Relaxed structures from a DFT study of interstitial C in CdSe (P63mc)

They can include metastable forms and reference structures, such as a clean host or a free molecule. Learned potentials proposed many of the starting structures, and made any amorphous part.

A periodic cell (CCd48Se48, charge +2), relaxed in r2SCAN+rVV10:
97
Lattice="0 0 14.0861 12.9489 7.476 0 0 14.9521 0" pbc="T T T"
Cd 4.371 10.003 0.006
Se 11.989 17.994 1.964
Se 0.005 2.466 2.626
Se 4.311 2.572 2.584
Se 6.497 6.236 2.596
Se 10.774 6.234 2.615
Se 2.137 6.274 2.62
Se 8.593 9.943 2.584
Se 4.29 9.981 2.642
Se 10.825 13.632 2.59
Se 2.244 13.726 2.579
Se 6.501 13.729 2.623
Se 8.604 17.462 2.622
C 0.323 9.803 2.759
Cd 2.211 1.284 3.477
Cd 0.05 4.942 3.528
Cd 4.325 5.06 3.493
Cd 2.154 8.737 3.54
Cd 6.443 8.709 3.497
Cd 10.754 8.776 3.487
Cd 8.632 12.406 3.465
Cd 4.383 12.462 3.534
Cd 6.385 16.219 3.49
Cd 8.605 5.003 3.566
Cd 0.07 13.1 3.781
Cd 10.259 15.83 3.785
Se 4.329 4.968 6.122
Se 6.495 8.712 6.122
Se 10.792 8.713 6.121
Se 8.634 12.457 6.105
Se 12.933 12.455 6.15
Se 2.151 16.183 6.114
Se 6.477 16.191 6.123
Se 8.626 4.979 6.177
Se 2.181 8.709 6.16
Se 4.309 12.468 6.152
Se 10.79 16.199 6.267
Se 12.943 19.922 6.261
Cd 0 2.481 6.997
Cd 2.167 6.19 6.985
Cd 6.456 6.234 7.02
Cd 4.359 9.973 6.982
Cd 8.64 9.974 7.002
Cd 6.486 13.696 6.998
Cd 4.31 17.425 6.994
Cd 10.749 6.259 7.058
Cd 0.063 9.924 7.099
Cd 2.186 13.729 7.073
Cd 10.772 13.652 7.065
Cd 8.58 17.456 7.07
Se 0.008 2.492 9.634
Se 4.318 2.507 9.635
Se 2.164 6.204 9.621
Se 4.356 9.994 9.623
Se 8.637 9.98 9.636
Se 6.493 13.718 9.637
Se 6.47 6.249 9.658
Se 10.759 6.26 9.687
Se 2.199 13.73 9.698
Se 10.799 13.678 9.692
Se 8.587 17.473 9.697
Se 0.019 9.964 9.767
Cd 2.169 1.287 10.53
Cd 0.029 4.966 10.529
Cd 4.325 4.989 10.521
Cd 2.275 8.672 10.477
Cd 6.488 8.735 10.526
Cd 10.793 8.765 10.52
Cd -0.001 12.545 10.473
Cd 4.359 12.463 10.525
Cd 8.617 12.455 10.534
Cd 6.433 16.191 10.536
Cd 10.715 16.172 10.473
Cd 8.605 5.015 10.561
Cd 0.079 9.931 13.04
Se 2.286 8.647 13.145
Se 2.146 1.254 13.172
Se 4.316 4.976 13.163
Se 8.623 4.981 13.205
Se 6.472 8.717 13.165
Se 10.796 8.75 13.169
Se 12.944 12.442 13.175
Se 4.335 12.457 13.172
Se 8.62 12.454 13.178
Se 6.449 16.172 13.179
Se 10.738 16.183 13.169
Se 12.936 19.994 13.167
Cd 4.305 2.49 14.025
Cd 6.451 6.235 14.039
Cd 10.746 6.284 14.027
Cd 8.624 9.961 14.032
Cd 2.196 13.719 14.007
Cd 10.787 13.674 14.02
Cd 8.564 17.445 14.036
Cd 0.002 2.487 14.078
Cd 2.147 6.159 14.07
Cd 6.48 13.694 14.076

A periodic cell (CCd24Se24, charge +4), relaxed in r2SCAN+rVV10:
49
Lattice="8.6326 0 -7.0431 -4.3163 7.476 -7.0431 4.3163 7.476 7.0431" pbc="T T T"
C 4.334 7.486 -11.569
Se 4.3 4.972 -7.91
Se 2.139 8.7 -7.92
Se 6.471 8.715 -7.943
Cd 2.141 6.212 -7.118
Cd 6.448 6.232 -7.122
Cd 4.303 9.937 -7.145
Se 8.65 1.883 -4.471
Se 4.142 2.647 -4.485
Se 6.446 6.214 -4.49
Se 2.119 6.306 -4.489
Se -2.667 6.564 -4.476
Se 8.653 9.749 -4.48
Se 4.411 9.978 -4.511
Se 0.259 10.108 -4.478
Se 7.043 14.026 -4.486
Cd 2.117 1.286 -3.514
Cd 4.281 5.108 -3.535
Cd 2.302 8.73 -3.519
Cd 6.449 8.674 -3.517
Cd 6.074 1.458 -3.388
Cd -1.731 8.997 -3.403
Cd 8.691 12.018 -3.381
Cd 0.478 4.745 -3.312
Cd 8.609 5.522 -3.317
Cd 3.869 12.174 -3.329
Se 2.2 1.269 -0.876
Se 4.294 4.995 -0.928
Se 2.165 8.687 -0.916
Se 6.432 8.697 -0.912
Se 10.712 8.729 -0.897
Se -0.015 12.391 -0.888
Se -0.008 4.958 -0.792
Se 8.596 4.99 -0.797
Se 4.285 12.418 -0.799
Cd -0.03 2.416 -0.23
Cd 10.807 6.228 -0.235
Cd 2.106 13.719 -0.234
Cd 0.027 9.901 -0.051
Cd 8.542 9.941 -0.05
Cd 4.334 2.546 -0.04
Cd 2.176 6.231 -0.023
Cd 6.395 6.239 -0.02
Cd 4.295 9.891 -0.006
Se 2.198 6.149 2.612
Se 6.538 6.317 2.611
Se 4.268 9.968 2.628
Cd 4.4 5.077 3.522
Cd 2.208 8.63 3.508

A periodic cell (CCd48Se48, charge +4), relaxed in r2SCAN+rVV10:
97
Lattice="0 0 14.0861 12.9489 7.476 0 0 14.9521 0" pbc="T T T"
C 0.008 0.006 2.531
Se 0.009 9.754 2.537
Se 8.454 10.094 2.528
Se 4.526 17.563 2.527
Se 0.009 1.876 2.573
Se 2.215 6.159 2.568
Se 6.521 6.324 2.574
Se 11.337 6.549 2.579
Se 4.229 9.97 2.568
Se 10.748 13.643 2.572
Se 6.449 13.791 2.572
Se 1.626 14.023 2.57
Se 8.729 17.43 2.574
Cd 4.402 5.065 3.533
Cd 2.19 8.62 3.537
Cd 6.385 8.772 3.53
Cd 8.569 12.541 3.55
Cd 10.78 16.104 3.555
Cd 6.581 16.23 3.55
Cd 2.587 1.501 3.714
Cd 0.006 5.508 3.699
Cd 10.379 8.964 3.719
Cd 0.021 11.988 3.722
Cd 4.783 12.203 3.702
Cd 8.179 19.671 3.696
Se 4.333 4.987 6.143
Se 2.148 8.693 6.148
Se 6.457 8.734 6.141
Se 8.622 4.977 6.205
Se 10.757 8.731 6.235
Se 4.306 12.453 6.205
Se 8.614 12.458 6.16
Se 12.943 12.45 6.202
Se 2.189 16.211 6.227
Se 6.481 16.195 6.159
Se 10.788 16.181 6.165
Se 12.941 19.902 6.239
Cd 0.001 2.484 7.056
Cd 4.38 2.536 7.085
Cd 2.186 6.216 7.059
Cd 10.774 6.222 7.061
Cd 6.454 6.259 7.062
Cd 0.005 9.888 7.094
Cd 4.292 9.931 7.062
Cd 8.557 9.992 7.095
Cd 2.154 13.701 7.06
Cd 6.483 13.717 7.067
Cd 10.758 13.703 7.063
Cd 8.634 17.413 7.067
Se 0.005 2.49 9.685
Se 4.355 2.517 9.696
Se 2.157 6.208 9.677
Se 6.499 6.24 9.678
Se 0.009 9.94 9.707
Se 4.305 9.982 9.679
Se 8.609 9.982 9.709
Se 2.165 13.713 9.689
Se 6.462 13.716 9.687
Se 10.8 13.688 9.685
Se 8.653 17.46 9.689
Se 10.793 21.18 9.691
Cd 2.193 1.268 10.479
Cd -0.001 4.981 10.55
Cd 4.336 5.013 10.52
Cd 2.176 8.695 10.523
Cd 6.45 8.724 10.523
Cd 10.773 8.733 10.485
Cd 0.007 12.439 10.485
Cd 8.623 12.486 10.518
Cd 6.508 16.201 10.518
Cd 10.784 16.176 10.516
Cd 4.322 12.463 10.551
Cd 8.636 19.934 10.564
Se 4.317 4.996 13.16
Se 2.163 8.699 13.164
Se 6.444 8.708 13.164
Se 10.736 8.737 13.162
Se 4.316 12.454 13.217
Se 8.618 12.47 13.16
Se 12.942 12.457 13.217
Se 2.199 16.22 13.156
Se 6.488 16.189 13.158
Se 10.772 16.174 13.159
Se 8.619 19.922 13.23
Se 12.941 19.873 13.162
Cd 12.942 9.939 13.777
Cd 2.133 13.71 13.771
Cd 10.804 21.183 13.78
Cd 2.17 6.227 14.002
Cd 6.452 6.235 14.011
Cd 4.303 9.946 14.002
Cd 8.568 9.991 13.963
Cd 6.485 13.716 14.005
Cd 10.765 13.702 14.003
Cd 8.634 17.411 14.008
Cd 12.94 17.369 13.972
Cd 4.367 17.47 13.964

A periodic cell (CCd24Se24, charge +4), relaxed in r2SCAN+rVV10:
49
Lattice="8.6326 0 -7.0431 -4.3163 7.476 -7.0431 4.3163 7.476 7.0431" pbc="T T T"
Cd 2.08 8.586 -10.546
Se 2.01 8.7 -7.958
Se 4.297 4.96 -7.924
Se 6.353 8.75 -7.696
Cd 8.267 2.774 -7.332
Cd 6.418 13.662 -7.051
Cd 6.361 6.225 -7.025
Cd 2.199 6.254 -7.049
Cd -0.055 9.944 -6.968
Cd 4.105 9.939 -7.007
Cd 8.577 9.924 -6.888
C -3.075 8.206 -5.489
Se 8.843 2.053 -4.651
Se -2.457 6.666 -4.618
Se 4.496 2.6 -4.491
Se 6.499 6.279 -4.414
Se 2.294 6.38 -4.439
Se 0.177 10.047 -4.382
Se 4.373 9.953 -4.408
Se 6.405 13.677 -4.449
Se 8.705 10.047 -4.296
Cd 0.53 4.838 -3.483
Cd 4.376 5.047 -3.507
Cd 6.527 8.776 -3.49
Cd 4.319 12.396 -3.529
Cd 8.47 12.501 -3.459
Cd 8.68 5.482 -3.355
Cd 2.289 8.791 -3.38
Cd -1.698 9 -3.065
Se -0.064 5.197 -0.987
Se 4.215 4.871 -0.898
Se 8.588 4.919 -0.862
Se 10.702 8.644 -0.923
Se 4.477 12.341 -0.898
Se -0.107 12.36 -0.859
Se 6.432 8.592 -0.84
Se 2.08 8.733 -0.793
Se 1.811 1.042 -0.205
Cd 2.215 13.225 -0.235
Cd 8.566 9.93 -0.105
Cd 6.384 6.083 -0.002
Cd 2.171 6.238 -0.028
Cd 4.294 9.869 -0.019
Se 2.228 6.23 2.591
Se 6.498 6.182 2.661
Se 4.345 9.973 2.66
Cd 6.628 8.735 2.774
Cd 2.188 8.698 3.495
Cd 4.328 5.048 3.577

A periodic cell (CCd24Se24, atomic moments summing to 1.2 μB), relaxed in r2SCAN+rVV10:
49
Lattice="8.6326 0 -7.0431 -4.3163 7.476 -7.0431 4.3163 7.476 7.0431" pbc="T T T"
Cd 6.46 8.782 -10.57
Se 4.222 4.976 -7.977
Se 2.043 8.701 -7.94
Se 6.292 8.7 -7.929
Cd 6.39 6.196 -7.066
Cd 8.599 2.509 -7.034
Cd 2.072 6.209 -7.049
Cd 4.153 9.963 -7.011
Cd -2.224 6.212 -6.949
Cd 8.301 10.034 -6.947
C 8.09 10.303 -4.61
Se 4.415 2.632 -4.462
Se 9.941 10.315 -4.538
Se 8.64 2.579 -4.399
Se 2.085 6.25 -4.403
Se 6.469 6.399 -4.426
Se 0.001 9.957 -4.409
Se 4.201 9.972 -4.378
Se 6.289 13.799 -4.401
Se -2.287 6.294 -4.32
Cd 6.578 8.983 -3.703
Cd -0.101 4.99 -3.559
Cd 4.316 5.122 -3.552
Cd 8.36 12.466 -3.575
Cd 2.408 1.27 -3.475
Cd 6.508 1.331 -3.529
Cd 8.55 5.067 -3.513
Cd 0.027 12.42 -3.523
Cd 4.199 12.443 -3.49
Cd 2.104 8.698 -3.426
Se 6.403 8.741 -1.021
Se 2.11 1.221 -0.852
Se -0.072 4.982 -0.903
Se 4.247 5.019 -0.901
Se 8.544 4.975 -0.876
Se -0.068 12.482 -0.876
Se 10.749 8.71 -0.818
Se 1.952 8.794 -0.803
Se 4.216 12.427 -0.841
Cd 2.078 6.276 -0.065
Cd 8.518 9.962 -0.06
Cd 4.24 2.526 -0.006
Cd 10.704 6.198 0.008
Cd 6.407 6.284 -0.035
Cd 4.227 9.9 -0.015
Se 2.161 6.133 2.597
Se 6.431 6.29 2.62
Se 4.598 9.969 2.63
Cd 2.737 8.392 3.715

A periodic cell (CCd48Se48, charge +1, atomic moments summing to 0.6 μB), relaxed in r2SCAN+rVV10:
97
Lattice="0 0 14.0861 12.9489 7.476 0 0 14.9521 0" pbc="T T T"
Cd 4.368 9.985 0.058
Se -0.001 2.491 2.623
Se 4.295 2.483 2.619
Se 2.157 6.171 2.592
Se 6.469 6.195 2.6
Se 10.786 6.237 2.62
Se 8.668 9.993 2.593
Se 2.115 13.731 2.609
Se 6.509 13.731 2.613
Se 10.798 13.724 2.6
Se 8.619 17.462 2.604
Se 12.89 17.483 2.593
Se 4.314 9.969 2.725
Cd 2.061 8.674 3.334
Cd 6.558 8.682 3.42
Cd 4.307 12.554 3.417
Cd 2.144 1.254 3.531
Cd 4.322 4.966 3.508
Cd 8.637 4.991 3.502
Cd 10.795 8.722 3.503
Cd 8.653 12.471 3.486
Cd 12.927 12.456 3.492
Cd 6.468 16.226 3.487
Cd 10.755 16.206 3.488
Cd 12.938 19.959 3.525
Se 2.043 8.652 6.005
Se 4.311 4.966 6.149
Se 8.608 4.981 6.144
Se 6.553 8.662 6.088
Se 10.771 8.711 6.14
Cd 4.315 9.932 6.083
Se 12.935 12.434 6.133
Se 4.317 12.521 6.088
Se 8.647 12.451 6.13
Se 6.46 16.187 6.129
Se 10.765 16.189 6.13
Se -0.001 12.458 6.168
Se 2.151 16.155 6.17
Cd 2.147 6.202 6.986
Cd 10.767 6.223 7.005
Cd 12.94 9.941 6.999
Cd 8.645 9.988 7.041
Cd 6.506 13.698 7
Cd 10.798 13.702 7.01
Cd 4.307 17.418 7.011
Cd 8.611 17.438 6.996
Cd 12.912 17.441 6.997
Cd 6.45 6.194 7.064
Cd 2.147 13.677 7.094
Se 3.463 9.911 8.972
Se 0.004 2.418 9.643
Se 2.157 6.137 9.64
Se 6.55 13.752 9.643
Se 8.584 17.52 9.643
Se 10.822 21.156 9.649
Se 4.309 2.508 9.651
Se 6.457 6.38 9.699
Se 8.647 9.973 9.679
Se 2.288 13.636 9.731
Se 10.84 13.732 9.653
Se 12.877 17.451 9.658
C 4.764 10.284 10.079
Cd 4.385 4.988 10.539
Cd 8.609 5.066 10.524
Cd 10.789 8.679 10.537
Cd 12.932 12.362 10.514
Cd 0.057 12.489 10.536
Cd 8.695 12.477 10.51
Cd 2.179 16.158 10.517
Cd 6.464 16.24 10.536
Cd 10.681 16.223 10.528
Cd 6.442 8.884 10.642
Cd 4.517 12.491 10.699
Cd 1.697 8.415 10.763
Se 2.147 1.256 13.162
Se 4.313 4.964 13.172
Se 10.809 8.709 13.174
Se 12.932 12.447 13.156
Se 8.628 12.452 13.154
Se 6.467 16.202 13.175
Se 10.774 16.179 13.165
Se 8.637 19.925 13.165
Se 12.928 19.935 13.171
Se 2.172 8.725 13.281
Se 6.484 8.704 13.268
Se 4.303 12.477 13.307
Cd 2.148 6.174 14.044
Cd 8.672 9.973 14.038
Cd 10.78 13.687 14.045
Cd 8.629 17.437 14.048
Cd 12.899 17.457 14.048
Cd 0.003 2.49 14.075
Cd 6.474 6.175 14.053
Cd 10.775 6.227 14.064
Cd 2.098 13.739 14.057
Cd 6.513 13.728 14.069
Cd 4.304 17.425 14.065

A periodic cell (CCd24Se24, charge +1, atomic moments summing to 0.6 μB), relaxed in r2SCAN+rVV10:
49
Lattice="8.6326 0 -7.0431 -4.3163 7.476 -7.0431 4.3163 7.476 7.0431" pbc="T T T"
Cd 4.439 5.037 -10.527
Se 4.382 5.001 -7.884
Se 2.152 8.72 -7.946
Se 6.494 8.72 -7.878
C 6.741 1.464 -7.216
Cd 8.654 2.514 -6.959
Cd 6.54 6.242 -6.984
Cd -2.112 6.269 -7.003
Cd 2.199 6.257 -7.033
Cd 4.299 9.902 -7.029
Cd 0.025 9.973 -7.021
Cd 4.102 2.634 -6.842
Cd 6.504 13.362 -6.835
Se -2.075 6.293 -4.369
Se 2.254 6.281 -4.387
Se 0.114 10.01 -4.382
Se 4.392 10.026 -4.386
Se 8.661 10.058 -4.447
Se 4.406 2.537 -4.287
Se 8.817 2.584 -4.319
Se 6.576 6.282 -4.35
Se 6.562 13.767 -4.294
Cd 6.656 1.355 -3.552
Cd 0.089 5.081 -3.506
Cd 4.41 5.064 -3.483
Cd 8.728 5.053 -3.467
Cd -2.011 8.769 -3.463
Cd 2.259 8.765 -3.495
Cd 6.535 8.781 -3.528
Cd 4.387 12.494 -3.471
Cd 2.248 1.261 -3.443
Se 10.025 8.264 -1.437
Se 0.004 4.958 -0.875
Se 4.38 4.989 -0.852
Se 6.449 8.746 -0.873
Se 0.056 12.51 -0.898
Se 2.155 1.282 -0.821
Se 8.622 4.932 -0.825
Se 2.175 8.703 -0.843
Se 4.346 12.494 -0.841
Cd 2.179 6.17 -0.054
Cd 0.015 9.998 -0.057
Cd 6.499 6.264 0.039
Cd 4.306 9.999 -0.017
Se 2.246 6.222 2.59
Se 4.491 10.067 2.637
Se 6.573 6.286 2.672
Cd 2.292 8.8 3.007
Cd 4.42 5.028 3.49

A periodic cell (CCd24Se24, charge +3, atomic moments summing to 0.6 μB), relaxed in r2SCAN+rVV10:
49
Lattice="8.6326 0 -7.0431 -4.3163 7.476 -7.0431 4.3163 7.476 7.0431" pbc="T T T"
Cd 6.449 8.799 -10.569
Se 4.249 4.905 -7.984
Se 6.241 8.619 -7.959
Se 2.056 8.72 -7.958
Cd 8.541 2.585 -7.051
Cd 6.382 6.152 -7.029
Cd 4.185 9.961 -7.006
Cd -2.233 6.615 -6.872
Cd 8.216 9.775 -6.861
Cd 2.591 6.48 -6.838
Se 4.341 2.51 -4.422
Se 8.631 2.54 -4.435
Se 6.475 6.25 -4.419
Se -0.029 9.985 -4.407
Se 4.322 9.978 -4.395
Se -2.165 6.288 -4.33
Se 2.185 6.262 -4.308
Se 8.604 9.989 -4.338
Se 6.447 13.731 -4.296
Cd 2.215 1.271 -3.554
Cd 6.506 1.315 -3.551
Cd -0.002 5.014 -3.598
Cd 8.611 5.01 -3.556
Cd 2.143 8.784 -3.591
Cd 4.271 12.46 -3.584
Cd 8.64 12.489 -3.577
Cd 4.367 4.972 -3.543
Cd 6.45 8.715 -3.54
Se -0.072 5.062 -0.954
C 2.082 11.216 -1.045
Se 0.428 12.167 -0.95
Se 2.092 1.427 -0.936
Se 8.647 4.92 -0.919
Se 4.333 4.995 -0.908
Se 6.565 8.63 -0.921
Se 10.808 8.713 -0.935
Se 2.076 9.309 -0.924
Se 3.727 12.158 -0.934
Cd 4.28 2.513 0.018
Cd 6.496 6.162 -0.003
Cd 8.655 9.933 0.008
Cd 2.127 5.728 0.173
Cd 10.341 6.469 0.221
Cd 4.574 9.766 0.176
Se 6.48 6.28 2.616
Se 2.161 6.26 2.691
Se 4.335 9.985 2.718
Cd 4.35 5.007 3.415
Cd 2.15 8.762 3.465

A periodic cell (CCd48Se48, charge +3, atomic moments summing to 0.6 μB), relaxed in r2SCAN+rVV10:
97
Lattice="0 0 14.0861 12.9489 7.476 0 0 14.9521 0" pbc="T T T"
Cd 4.318 2.575 0.053
Cd 6.533 6.176 0.061
Cd 8.7 9.927 0.051
Cd 12.929 10.05 0.057
Cd 10.721 13.649 0.054
Cd 8.542 17.414 0.051
Cd 2.155 5.742 0.208
Cd 10.361 6.47 0.208
Cd 4.635 9.769 0.212
Cd 6.89 13.945 0.201
Cd 2.135 14.087 0.21
Cd 12.597 17.245 0.216
Se 0.007 2.514 2.675
Se 4.32 2.518 2.673
Se 2.165 6.234 2.724
Se 6.496 6.228 2.68
Se 10.796 6.234 2.722
Se 8.649 9.962 2.67
Se 6.474 13.701 2.72
Se 10.777 13.705 2.673
Se 8.614 17.44 2.67
Se 4.355 9.945 2.757
Se 2.155 13.752 2.755
Se 12.908 17.426 2.758
Cd 2.167 1.323 3.608
Cd 4.351 4.994 3.597
Cd 2.156 8.735 3.562
Cd 6.541 8.688 3.616
Cd 10.808 8.753 3.579
Cd 8.651 12.437 3.58
Cd 0.008 12.458 3.566
Cd 4.306 12.456 3.556
Cd 12.923 12.468 3.582
Cd 6.459 16.219 3.576
Cd 10.72 16.17 3.612
Cd 8.625 19.915 3.592
Se 2.15 1.273 6.221
Se 0 5 6.209
Se 4.303 5.003 6.219
Se 2.149 8.722 6.191
Se 6.491 8.714 6.229
Se 10.793 8.713 6.206
Se 4.309 12.466 6.184
Se 8.61 12.454 6.205
Se 6.455 16.183 6.202
Se 10.754 16.179 6.224
Se 8.647 19.93 6.214
Se 12.939 19.933 6.193
Cd 4.32 2.507 7.049
Cd 6.483 6.215 7.045
Cd 4.317 9.969 7.006
Cd 2.15 13.721 7.007
Cd 12.924 17.434 7.01
Cd 2.146 6.246 7.085
Cd 8.649 9.971 7.057
Cd 12.93 9.987 7.052
Cd 6.46 13.697 7.077
Cd 10.773 13.682 7.052
Cd 8.599 17.438 7.054
Cd 10.799 21.183 7.078
Se 0.001 2.504 9.693
Se 4.329 2.504 9.691
Se 2.163 6.243 9.736
Se 6.482 6.232 9.686
Se 4.342 9.964 9.661
Se 8.644 9.973 9.697
Se 2.16 13.737 9.66
Se 6.471 13.701 9.73
Se 10.791 13.704 9.693
Se 12.927 17.432 9.664
Se 8.626 17.456 9.694
Se 10.806 21.185 9.731
Cd 2.163 8.749 10.43
Cd 0.022 12.452 10.428
Cd 4.296 12.456 10.442
Cd 2.166 1.27 10.498
Cd 4.332 4.985 10.508
Cd 8.629 4.994 10.509
Cd 6.489 8.72 10.498
Cd 10.795 8.738 10.513
Cd 8.646 12.461 10.515
Cd 12.944 12.459 10.512
Cd 6.481 16.206 10.508
Cd 10.773 16.195 10.499
C 2.144 11.209 12.988
Se 2.145 9.301 13.135
Se 0.492 12.163 13.134
Se 3.797 12.165 13.139
Se 2.147 1.418 13.154
Se 4.359 5.047 13.171
Se 6.612 8.629 13.156
Se 10.862 8.728 13.174
Se 8.599 12.381 13.174
Se 12.899 12.518 13.173
Se 10.626 16.106 13.154
Se 6.387 16.204 13.172
Se 8.654 19.866 13.172

A periodic cell (CCd24Se24, charge +4), relaxed in HSE06:
49
Lattice="8.6326 0 -7.0431 -4.3163 7.476 -7.0431 4.3163 7.476 7.0431" pbc="T T T"
Se 2.74 6.574 -11.492
C 4.347 7.498 -11.541
Se 4.297 4.959 -7.887
Se 2.136 8.711 -7.895
Se 6.48 8.715 -7.902
Cd 2.135 6.21 -7.103
Cd 6.451 6.221 -7.097
Cd 4.303 9.949 -7.112
Se 6.437 6.207 -4.459
Se 2.106 6.31 -4.461
Se 4.414 9.975 -4.471
Se 8.672 1.885 -4.44
Se 4.14 2.644 -4.446
Se -2.67 6.572 -4.444
Se 8.656 9.749 -4.442
Se 0.259 10.111 -4.445
Cd 2.124 1.277 -3.478
Cd 4.261 5.115 -3.506
Cd 2.306 8.73 -3.492
Cd 6.45 8.665 -3.491
Cd 6.093 1.501 -3.359
Cd -1.699 8.988 -3.353
Cd 8.677 12.013 -3.355
Cd 0.487 4.729 -3.279
Cd 8.601 5.535 -3.284
Cd 3.851 12.162 -3.284
Se 4.296 4.998 -0.895
Se 2.166 8.681 -0.885
Se 6.429 8.694 -0.882
Se 10.72 8.719 -0.857
Se 0.001 12.396 -0.854
Se 2.194 1.277 -0.848
Se 0.005 4.955 -0.766
Se 8.605 5.002 -0.773
Se 4.274 12.408 -0.765
Cd -0.032 2.42 -0.204
Cd 10.822 6.222 -0.211
Cd 2.112 13.73 -0.206
Cd 4.329 2.549 -0.007
Cd 2.183 6.229 0.025
Cd 6.4 6.239 0.018
Cd 0.038 9.903 -0.014
Cd 4.29 9.882 0.039
Cd 8.543 9.93 -0.015
Se 2.198 6.152 2.659
Se 6.532 6.312 2.653
Se 4.271 9.949 2.674
Cd 4.398 5.078 3.562
Cd 2.205 8.626 3.555

A periodic cell (CCd24Se24, charge +3, net moment 1 μB), relaxed in HSE06:
49
Lattice="8.6326 0 -7.0431 -4.3163 7.476 -7.0431 4.3163 7.476 7.0431" pbc="T T T"
C 4.343 7.492 -11.607
Se 6.488 8.729 -7.865
Se 4.299 4.939 -7.838
Se 2.115 8.727 -7.85
Cd 2.141 6.217 -7.101
Cd 6.452 6.229 -7.098
Cd 4.299 9.949 -7.103
Se 8.66 1.917 -4.478
Se 2.133 6.302 -4.45
Se -2.64 6.548 -4.455
Se 4.405 9.976 -4.454
Se 7.023 14.019 -4.462
Se 4.193 2.595 -4.434
Se 6.46 6.207 -4.448
Se 8.66 9.813 -4.431
Se 0.197 10.085 -4.431
Cd 2.137 1.272 -3.487
Cd 4.287 5.072 -3.522
Cd 2.273 8.742 -3.498
Cd 6.474 8.677 -3.501
Cd -1.79 8.947 -3.352
Cd 6.175 1.453 -3.345
Cd 0.46 4.743 -3.31
Cd 8.638 5.497 -3.301
Cd 8.672 12.099 -3.333
Cd 3.875 12.199 -3.309
Se 2.16 1.25 -0.872
Se 4.281 4.985 -0.904
Se 2.159 8.705 -0.886
Se 6.444 8.688 -0.887
Se 10.745 8.701 -0.891
Se -0.005 12.429 -0.873
Se -0.01 4.955 -0.798
Se 8.622 4.996 -0.787
Se 4.278 12.431 -0.788
Cd -0.036 2.429 -0.107
Cd 10.816 6.227 -0.071
Cd 2.114 13.716 -0.077
Cd 4.266 2.527 -0.003
Cd 2.16 6.238 -0.014
Cd 6.405 6.215 -0.015
Cd 4.308 9.907 0.004
Cd 8.589 9.892 -0.012
Cd 0.036 9.959 -0.009
Se 2.205 6.174 2.623
Se 6.513 6.301 2.624
Se 4.287 9.953 2.64
Cd 2.2 8.65 3.533
Cd 4.383 5.061 3.558

A periodic cell (CCd24Se24, charge +2), relaxed in HSE06:
49
Lattice="8.6326 0 -7.0431 -4.3163 7.476 -7.0431 4.3163 7.476 7.0431" pbc="T T T"
Cd 4.431 5.031 -10.511
Cd 2.301 8.8 -10.517
Se 4.362 5.083 -7.876
Se 6.476 8.749 -7.866
Se 2.15 8.772 -7.896
Cd 8.653 2.513 -6.977
Cd -2.088 6.263 -6.954
Cd 2.199 6.325 -6.967
Cd 6.544 6.276 -6.968
Cd 4.292 9.945 -6.981
Cd 0.001 9.977 -6.959
Cd 6.567 13.096 -6.768
Cd 3.879 2.844 -6.739
Se 8.746 2.531 -4.361
Se 8.691 10.036 -4.407
Se 4.401 2.536 -4.261
Se -2.082 6.283 -4.335
Se 2.254 6.3 -4.328
Se 6.54 6.262 -4.339
Se 0.094 9.995 -4.322
Se 4.379 10.044 -4.342
Se 6.567 13.755 -4.298
Cd 6.523 8.762 -3.577
Cd 8.678 5.001 -3.516
Cd 0.083 5.081 -3.488
Cd -2.056 8.763 -3.457
Cd 0.102 12.494 -3.543
Cd 2.252 1.247 -3.407
Cd 4.384 5.051 -3.428
Cd 2.255 8.774 -3.432
Cd 4.392 12.525 -3.448
Se 9.923 8.188 -1.561
Se -0.001 4.968 -0.852
Se 8.648 4.988 -0.852
Se 6.566 8.706 -0.906
Se 0.121 12.467 -0.887
Se 2.154 1.266 -0.794
Se 4.383 4.984 -0.8
Se 4.382 12.537 -0.828
Se 2.236 8.694 -0.744
C 11.113 8.934 -0.7
Cd 0.021 9.969 -0.058
Cd 4.43 10.04 -0.094
Cd 2.182 6.124 0.007
Cd 6.502 6.241 0.094
Cd 2.356 8.839 2.489
Se 4.567 10.098 2.577
Se 2.226 6.253 2.686
Se 6.567 6.282 2.704

A periodic cell (CCd24Se24, charge +1, net moment 1 μB), relaxed in HSE06:
49
Lattice="8.6326 0 -7.0431 -4.3163 7.476 -7.0431 4.3163 7.476 7.0431" pbc="T T T"
Cd 4.421 5.029 -10.501
Cd 6.458 8.907 -10.478
Cd 1.679 8.383 -10.312
Se 4.315 4.974 -7.87
Se 6.472 8.674 -7.86
Se 2.146 8.693 -7.811
Cd 2.138 6.177 -6.977
Cd 6.45 6.188 -6.951
Cd 4.354 9.947 -7.007
Cd -0.007 9.986 -6.959
Cd 8.614 9.95 -7.019
Cd 6.484 13.667 -7.02
Se 7.731 2.461 -5.015
Se 4.303 2.521 -4.417
Se 2.247 6.223 -4.354
Se -2.171 6.403 -4.374
Se 4.332 9.904 -4.371
Se 8.618 10.032 -4.383
Se 6.492 13.597 -4.374
Se 6.628 6.21 -4.327
Se 0.041 9.996 -4.34
C 9.108 2.822 -4.016
Cd -0.005 5.137 -3.574
Cd 4.441 5.014 -3.493
Cd 2.173 8.703 -3.47
Cd 6.514 8.713 -3.489
Cd 4.329 12.356 -3.474
Cd 0.113 12.491 -3.495
Cd 8.86 5.043 -3.417
Se 10.718 8.642 -0.98
Se 2.242 1.191 -0.92
Se -0.018 5.034 -0.918
Se 4.335 4.954 -0.867
Se -0.008 12.437 -0.86
Cd 0.017 2.462 -0.833
Se 8.631 4.959 -0.814
Se 2.15 8.715 -0.831
Se 6.449 8.705 -0.843
Se 4.294 12.446 -0.829
Cd 2.18 6.202 -0.045
Cd 6.46 6.218 0.019
Cd 8.617 9.944 -0.037
Cd 4.303 9.954 0.045
Cd 2.12 13.667 0.044
Se 2.292 6.24 2.594
Se 6.565 6.236 2.655
Se 4.305 10.049 2.714
Cd 2.113 8.719 3.395
Cd 6.468 8.732 3.457
